Relaxed structures: Fe2PtAl3

A uniaxial stress strained Fe2PtAl3 along [100]. Positive strain is tensile. Indices refer to the conventional cell of the ordered crystal (P4/mmm). The atoms and the rest of the lattice relaxed, so that the only stress is the imposed one.

Fe2PtAl3 (P4/mmm), spin-polarized, relaxed in SOGGA (VASP):
{"group": "P4/mmm", "cell": {"a": 2.907, "c": 8.687}, "sites": [["Al", "1d", 0.5, 0.5, 0.5], ["Al", "2h", 0.5, 0.5, 0.1895], ["Fe", "2g", 0, 0, 0.3391], ["Pt", "1a", 0, 0, 0]]}

Fe2PtAl3 (P4/mmm), -2% uniaxial strain along [100], spin-polarized, relaxed in r2SCAN (our DFT code):
{"group": "Pmmm", "cell": {"a": 2.854, "b": 2.972, "c": 8.702}, "sites": [["Al", "1h", 0.5, 0.5, 0.5], ["Al", "2t", 0.5, 0.5, 0.1909], ["Fe", "2q", 0, 0, 0.3392], ["Pt", "1a", 0, 0, 0]]}

Fe2PtAl3 (P4/mmm), -1% uniaxial strain along [100], spin-polarized, relaxed in r2SCAN (our DFT code) (doubtful: the k-mesh, or the interpolation on it, may be too coarse):
{"group": "Pmmm", "cell": {"a": 2.883, "b": 2.956, "c": 8.693}, "sites": [["Al", "1h", 0.5, 0.5, 0.5], ["Al", "2t", 0.5, 0.5, 0.1908], ["Fe", "2q", 0, 0, 0.3392], ["Pt", "1a", 0, 0, 0]]}

Fe2PtAl3 (P4/mmm), -1% uniaxial strain along [100], spin-polarized, relaxed in PBEsol (our DFT code):
{"group": "Pmmm", "cell": {"a": 2.882, "b": 2.93, "c": 8.717}, "sites": [["Al", "1h", 0.5, 0.5, 0.5], ["Al", "2t", 0.5, 0.5, 0.1903], ["Fe", "2q", 0, 0, 0.3392], ["Pt", "1a", 0, 0, 0]]}

Fe2PtAl3 (P4/mmm), -1% uniaxial strain along [100], spin-polarized, relaxed in SOGGA (VASP):
{"group": "Pmmm", "cell": {"a": 2.878, "b": 2.925, "c": 8.703}, "sites": [["Al", "1h", 0.5, 0.5, 0.5], ["Al", "2t", 0.5, 0.5, 0.1898], ["Fe", "2q", 0, 0, 0.3391], ["Pt", "1a", 0, 0, 0]]}

Fe2PtAl3 (P4/mmm), +1% uniaxial strain along [100], spin-polarized, relaxed in r2SCAN (our DFT code) (doubtful: the k-mesh, or the interpolation on it, may be too coarse):
{"group": "Pmmm", "cell": {"a": 2.891, "b": 2.941, "c": 8.705}, "sites": [["Al", "1h", 0.5, 0.5, 0.5], ["Al", "2t", 0.5, 0.5, 0.1909], ["Fe", "2q", 0, 0, 0.3391], ["Pt", "1a", 0, 0, 0]]}

Fe2PtAl3 (P4/mmm), +1% uniaxial strain along [100], spin-polarized, relaxed in PBEsol (our DFT code):
{"group": "Pmmm", "cell": {"a": 2.893, "b": 2.941, "c": 8.687}, "sites": [["Al", "1h", 0.5, 0.5, 0.5], ["Al", "2t", 0.5, 0.5, 0.19], ["Fe", "2q", 0, 0, 0.3392], ["Pt", "1a", 0, 0, 0]]}

Fe2PtAl3 (P4/mmm), +1% uniaxial strain along [100], spin-polarized, relaxed in SOGGA (VASP):
{"group": "Pmmm", "cell": {"a": 2.889, "b": 2.936, "c": 8.672}, "sites": [["Al", "1h", 0.5, 0.5, 0.5], ["Al", "2t", 0.5, 0.5, 0.1894], ["Fe", "2q", 0, 0, 0.3391], ["Pt", "1a", 0, 0, 0]]}

Fe2PtAl3 (P4/mmm), +2% uniaxial strain along [100], spin-polarized, relaxed in r2SCAN (our DFT code) (doubtful: the k-mesh, or the interpolation on it, may be too coarse):
{"group": "Pmmm", "cell": {"a": 2.879, "b": 2.971, "c": 8.677}, "sites": [["Al", "1h", 0.5, 0.5, 0.5], ["Al", "2t", 0.5, 0.5, 0.1906], ["Fe", "2q", 0, 0, 0.3392], ["Pt", "1a", 0, 0, 0]]}

Fe2PtAl3 (P4/mmm), +2% uniaxial strain along [100], spin-polarized, relaxed in PBEsol (our DFT code):
{"group": "Pmmm", "cell": {"a": 2.876, "b": 2.97, "c": 8.669}, "sites": [["Al", "1h", 0.5, 0.5, 0.5], ["Al", "2t", 0.5, 0.5, 0.1898], ["Fe", "2q", 0, 0, 0.3391], ["Pt", "1a", 0, 0, 0]]}

Fe2PtAl3 (P4/mmm), +2% uniaxial strain along [100], spin-polarized, relaxed in SOGGA (VASP):
{"group": "Pmmm", "cell": {"a": 2.872, "b": 2.965, "c": 8.654}, "sites": [["Al", "1h", 0.5, 0.5, 0.5], ["Al", "2t", 0.5, 0.5, 0.1892], ["Fe", "2q", 0, 0, 0.3391], ["Pt", "1a", 0, 0, 0]]}

Fe2PtAl3 (P4/mmm), +2% uniaxial strain along [100], other dimensions held, spin-polarized, relaxed in r2SCAN (our DFT code):
{"group": "Pmmm", "cell": {"a": 2.912, "b": 2.971, "c": 8.727}, "sites": [["Al", "1h", 0.5, 0.5, 0.5], ["Al", "2t", 0.5, 0.5, 0.1863], ["Fe", "2q", 0, 0, 0.3479], ["Pt", "1a", 0, 0, 0]]}

Fe2PtAl3 (P4/mmm), +2% uniaxial strain along [100], other dimensions held, spin-polarized, relaxed in PBEsol (our DFT code):
{"group": "Pmmm", "cell": {"a": 2.912, "b": 2.97, "c": 8.703}, "sites": [["Al", "1h", 0.5, 0.5, 0.5], ["Al", "2t", 0.5, 0.5, 0.1894], ["Fe", "2q", 0, 0, 0.3391], ["Pt", "1a", 0, 0, 0]]}

Fe2PtAl3 (P4/mmm), +2% uniaxial strain along [100], other dimensions held, spin-polarized, relaxed in SOGGA (VASP):
{"group": "Pmmm", "cell": {"a": 2.907, "b": 2.965, "c": 8.688}, "sites": [["Al", "1h", 0.5, 0.5, 0.5], ["Al", "2t", 0.5, 0.5, 0.1888], ["Fe", "2q", 0, 0, 0.339], ["Pt", "1a", 0, 0, 0]]}
